Relaxed structures: LaVO4

In LaVO4, one La atom in 6 was replaced by Na, Nb or Er. All runs used one cell of 36 atoms, in which the atoms and the lattice relaxed.

LaVO4 (I41/amd), relaxed in SG4 (VASP):
{"group": "I4_1/amd", "origin": 2, "cell": {"a": 7.437, "c": 6.488}, "sites": [["La", "4b", 0, 0.25, 0.375], ["O", "16h", 0, 0.0724, 0.7067], ["V", "4a", 0, 0.25, 0.875]]}

Na substituting for La in LaVO4 (I41/amd), 1 in 6, spin-polarized, relaxed in PBEsol (our DFT code):
{"group": "I-4m2", "cell": {"a": 7.419, "c": 19.527}, "sites": [["La", "2c", 0, 0.5, 0.25], ["La", "4e", 0, 0, 0.167], ["La", "4f", 0, 0.5, 0.5811], ["Na", "2b", 0, 0, 0.5], ["O", "8i", 0, 0.1773, 0.9441], ["O", "8i", 0, 0.1778, 0.2771], ["O", "8i", 0, 0.1842, 0.6147], ["O", "8i", 0, 0.3205, 0.1405], ["O", "8i", 0, 0.322, 0.8057], ["O", "8i", 0, 0.3241, 0.4712], ["V", "2a", 0, 0, 0], ["V", "2d", 0, 0.5, 0.75], ["V", "4e", 0, 0, 0.3342], ["V", "4f", 0, 0.5, 0.0834]]}

Na substituting for La in LaVO4 (I41/amd), 1 in 6, spin-polarized, relaxed in r2SCAN (VASP):
{"group": "I-4m2", "cell": {"a": 7.45, "c": 19.695}, "sites": [["La", "2c", 0, 0.5, 0.25], ["La", "4e", 0, 0, 0.1663], ["La", "4f", 0, 0.5, 0.5804], ["Na", "2b", 0, 0, 0.5], ["O", "8i", 0, 0.1774, 0.9446], ["O", "8i", 0, 0.1775, 0.2775], ["O", "8i", 0, 0.1824, 0.6143], ["O", "8i", 0, 0.3207, 0.1397], ["O", "8i", 0, 0.3225, 0.8055], ["O", "8i", 0, 0.3233, 0.471], ["V", "2a", 0, 0, 0], ["V", "2d", 0, 0.5, 0.75], ["V", "4e", 0, 0, 0.3331], ["V", "4f", 0, 0.5, 0.0835]]}

Nb substituting for La in LaVO4 (I41/amd), 1 in 6, relaxed in PBEsol (our DFT code):
36
Lattice="0.0005 7.3289 0.001 7.3289 0.0005 0.001 -3.6655 3.6628 -9.5725" pbc="T T T"
V -0.014 7.33 -9.569
La 3.654 3.666 -9.496
O -1.322 3.666 -9.057
O 1.301 3.666 -9.057
O -1.409 7.329 -8.544
O 1.382 7.33 -8.545
V -0.011 3.666 -7.968
Nb 3.657 7.328 -7.967
O 3.656 5.065 -7.391
O 3.655 9.603 -7.389
O -0.011 4.978 -6.879
O -0.01 9.683 -6.878
V 3.655 3.67 -6.366
La -0.009 7.33 -6.439
O 2.432 7.333 -6.238
O 4.878 7.33 -6.236
O 2.337 3.67 -5.265
O 4.971 3.67 -5.264
V 3.654 7.333 -4.986
La -0.011 3.666 -4.704
O -0.009 6.028 -4.275
O -0.009 8.634 -4.275
O 3.654 6.037 -3.863
O 3.655 8.629 -3.863
La 3.653 3.668 -3.181
V -0.009 7.331 -3.181
O 1.285 3.668 -2.499
O 6.022 3.667 -2.498
O 1.294 7.331 -2.087
O 6.017 7.331 -2.086
La 3.655 7.332 -1.659
V -0.011 3.668 -1.377
O 3.652 2.351 -1.099
O 3.652 4.985 -1.097
O -0.009 2.444 -0.126
O -0.011 4.89 -0.124

Nb substituting for La in LaVO4 (I41/amd), 1 in 6, relaxed in SG4 (VASP):
36
Lattice="0.001 7.3336 0.0013 7.3336 0.001 0.0013 -3.6681 3.6646 -9.5744" pbc="T T T"
La 3.657 3.667 -9.496
O -1.324 3.668 -9.06
O 1.304 3.668 -9.06
O -1.41 7.333 -8.543
O 1.381 7.332 -8.546
V -0.011 3.668 -7.969
Nb 3.661 7.331 -7.968
O 3.658 5.069 -7.394
O 3.66 9.611 -7.39
O -0.011 4.982 -6.878
O -0.01 9.688 -6.878
V 3.658 3.673 -6.365
La -0.009 7.334 -6.441
O 2.435 7.337 -6.246
O 4.882 7.334 -6.242
O 2.337 3.672 -5.263
O 4.976 3.673 -5.26
V 3.656 7.338 -4.987
La -0.011 3.669 -4.703
O -0.009 6.031 -4.279
O -0.009 8.64 -4.278
O 3.655 6.041 -3.86
O 3.657 8.636 -3.861
La 3.655 3.672 -3.181
V -0.009 7.335 -3.181
O 1.285 3.672 -2.503
O 6.024 3.67 -2.501
O 1.296 7.335 -2.084
O 6.02 7.336 -2.084
La 3.658 7.337 -1.659
V -0.012 3.67 -1.376
O 3.653 2.351 -1.103
O 3.654 4.989 -1.1
O -0.008 2.445 -0.121
O -0.01 4.891 -0.117
V 3.654 3.669 0.002

Er substituting for La in LaVO4 (I41/amd), 1 in 6, spin-polarized, relaxed in PBEsol (our DFT code):
{"group": "I-4m2", "cell": {"a": 7.381, "c": 19.317}, "sites": [["Er", "2b", 0, 0, 0.5], ["La", "2c", 0, 0.5, 0.25], ["La", "4e", 0, 0, 0.168], ["La", "4f", 0, 0.5, 0.5821], ["O", "8i", 0, 0.1754, 0.6043], ["O", "8i", 0, 0.1777, 0.2809], ["O", "8i", 0, 0.178, 0.9436], ["O", "8i", 0, 0.3167, 0.4718], ["O", "8i", 0, 0.3217, 0.8062], ["O", "8i", 0, 0.3218, 0.1395], ["V", "2a", 0, 0, 0], ["V", "2d", 0, 0.5, 0.75], ["V", "4e", 0, 0, 0.3378], ["V", "4f", 0, 0.5, 0.0829]]}

Er substituting for La in LaVO4 (I41/amd), 1 in 6, spin-polarized, relaxed in r2SCAN (VASP):
{"group": "I-4m2", "cell": {"a": 7.408, "c": 19.498}, "sites": [["Er", "2b", 0, 0, 0.5], ["La", "2c", 0, 0.5, 0.25], ["La", "4e", 0, 0, 0.168], ["La", "4f", 0, 0.5, 0.5821], ["O", "8i", 0, 0.1753, 0.6046], ["O", "8i", 0, 0.1777, 0.2814], ["O", "8i", 0, 0.178, 0.944], ["O", "8i", 0, 0.3163, 0.4715], ["O", "8i", 0, 0.3217, 0.8058], ["O", "8i", 0, 0.3218, 0.139], ["V", "2a", 0, 0, 0], ["V", "2d", 0, 0.5, 0.75], ["V", "4e", 0, 0, 0.3379], ["V", "4f", 0, 0.5, 0.0828]]}
